Relaxed structures: SrSn2Se3

A uniaxial stress strained SrSn2Se3 along [010]. Positive strain is tensile. The atoms and the rest of the lattice relaxed, so that the only stress is the imposed one.

SrSn2Se3 (Immm), relaxed in PBEsol (GPAW):
{"group": "Immm", "cell": {"a": 4.277, "b": 6.037, "c": 12.877}, "sites": [["Se", "2d", 0, 0.5, 0], ["Se", "4j", 0, 0.5, 0.328], ["Sn", "4i", 0, 0, 0.3346], ["Sr", "2a", 0, 0, 0]]}

SrSn2Se3 (Immm), -2.4% uniaxial strain along [010], relaxed in HSE06 (VASP):
{"group": "Immm", "cell": {"a": 4.34, "b": 5.955, "c": 13.052}, "sites": [["Se", "2d", 0, 0.5, 0], ["Se", "4j", 0, 0.5, 0.3282], ["Sn", "4i", 0, 0, 0.3342], ["Sr", "2a", 0, 0, 0]]}

SrSn2Se3 (Immm), -2.4% uniaxial strain along [010], relaxed in PBEsol (GPAW):
{"group": "Immm", "cell": {"a": 4.286, "b": 5.892, "c": 12.903}, "sites": [["Se", "2d", 0, 0.5, 0], ["Se", "4j", 0, 0.5, 0.3277], ["Sn", "4i", 0, 0, 0.3347], ["Sr", "2a", 0, 0, 0]]}

SrSn2Se3 (Immm), -2.4% uniaxial strain along [010], relaxed in r2SCAN (VASP):
{"group": "Immm", "cell": {"a": 4.344, "b": 5.967, "c": 13.058}, "sites": [["Se", "2d", 0, 0.5, 0], ["Se", "4j", 0, 0.5, 0.3282], ["Sn", "4i", 0, 0, 0.3341], ["Sr", "2a", 0, 0, 0]]}

SrSn2Se3 (Immm), -1.2% uniaxial strain along [010], relaxed in HSE06 (VASP):
{"group": "Immm", "cell": {"a": 4.335, "b": 6.028, "c": 13.035}, "sites": [["Se", "2d", 0, 0.5, 0], ["Se", "4j", 0, 0.5, 0.3283], ["Sn", "4i", 0, 0, 0.3342], ["Sr", "2a", 0, 0, 0]]}

SrSn2Se3 (Immm), -1.2% uniaxial strain along [010], relaxed in PBEsol (GPAW):
{"group": "Immm", "cell": {"a": 4.281, "b": 5.965, "c": 12.89}, "sites": [["Se", "2d", 0, 0.5, 0], ["Se", "4j", 0, 0.5, 0.3278], ["Sn", "4i", 0, 0, 0.3346], ["Sr", "2a", 0, 0, 0]]}

SrSn2Se3 (Immm), -1.2% uniaxial strain along [010], relaxed in r2SCAN (VASP):
{"group": "Immm", "cell": {"a": 4.338, "b": 6.04, "c": 13.043}, "sites": [["Se", "2d", 0, 0.5, 0], ["Se", "4j", 0, 0.5, 0.3283], ["Sn", "4i", 0, 0, 0.3341], ["Sr", "2a", 0, 0, 0]]}

SrSn2Se3 (Immm), +1.2% uniaxial strain along [010], relaxed in HSE06 (VASP):
{"group": "Immm", "cell": {"a": 4.324, "b": 6.175, "c": 13.0}, "sites": [["Se", "2d", 0, 0.5, 0], ["Se", "4j", 0, 0.5, 0.3285], ["Sn", "4i", 0, 0, 0.3342], ["Sr", "2a", 0, 0, 0]]}

SrSn2Se3 (Immm), +1.2% uniaxial strain along [010], relaxed in PBEsol (GPAW):
{"group": "Immm", "cell": {"a": 4.272, "b": 6.11, "c": 12.864}, "sites": [["Se", "2d", 0, 0.5, 0], ["Se", "4j", 0, 0.5, 0.3281], ["Sn", "4i", 0, 0, 0.3346], ["Sr", "2a", 0, 0, 0]]}

SrSn2Se3 (Immm), +1.2% uniaxial strain along [010], relaxed in r2SCAN (VASP):
{"group": "Immm", "cell": {"a": 4.328, "b": 6.187, "c": 13.011}, "sites": [["Se", "2d", 0, 0.5, 0], ["Se", "4j", 0, 0.5, 0.3285], ["Sn", "4i", 0, 0, 0.3342], ["Sr", "2a", 0, 0, 0]]}

SrSn2Se3 (Immm), +2.4% uniaxial strain along [010], relaxed in HSE06 (VASP):
{"group": "Immm", "cell": {"a": 4.318, "b": 6.248, "c": 12.986}, "sites": [["Se", "2d", 0, 0.5, 0], ["Se", "4j", 0, 0.5, 0.3286], ["Sn", "4i", 0, 0, 0.3342], ["Sr", "2a", 0, 0, 0]]}

SrSn2Se3 (Immm), +2.4% uniaxial strain along [010], relaxed in PBEsol (GPAW):
{"group": "Immm", "cell": {"a": 4.268, "b": 6.182, "c": 12.85}, "sites": [["Se", "2d", 0, 0.5, 0], ["Se", "4j", 0, 0.5, 0.3282], ["Sn", "4i", 0, 0, 0.3347], ["Sr", "2a", 0, 0, 0]]}

SrSn2Se3 (Immm), +2.4% uniaxial strain along [010], relaxed in r2SCAN (VASP):
{"group": "Immm", "cell": {"a": 4.322, "b": 6.26, "c": 12.996}, "sites": [["Se", "2d", 0, 0.5, 0], ["Se", "4j", 0, 0.5, 0.3285], ["Sn", "4i", 0, 0, 0.3342], ["Sr", "2a", 0, 0, 0]]}

SrSn2Se3 (Immm), +2.4% uniaxial strain along [010], other dimensions held, relaxed in HSE06 (VASP):
{"group": "Immm", "cell": {"a": 4.328, "b": 6.248, "c": 13.018}, "sites": [["Se", "2d", 0, 0.5, 0], ["Se", "4j", 0, 0.5, 0.3285], ["Sn", "4i", 0, 0, 0.3341], ["Sr", "2a", 0, 0, 0]]}

SrSn2Se3 (Immm), +2.4% uniaxial strain along [010], other dimensions held, relaxed in PBEsol (GPAW):
{"group": "Immm", "cell": {"a": 4.277, "b": 6.182, "c": 12.877}, "sites": [["Se", "2d", 0, 0.5, 0], ["Se", "4j", 0, 0.5, 0.3281], ["Sn", "4i", 0, 0, 0.3346], ["Sr", "2a", 0, 0, 0]]}

SrSn2Se3 (Immm), +2.4% uniaxial strain along [010], other dimensions held, relaxed in r2SCAN (VASP):
{"group": "Immm", "cell": {"a": 4.333, "b": 6.26, "c": 13.027}, "sites": [["Se", "2d", 0, 0.5, 0], ["Se", "4j", 0, 0.5, 0.3285], ["Sn", "4i", 0, 0, 0.3342], ["Sr", "2a", 0, 0, 0]]}
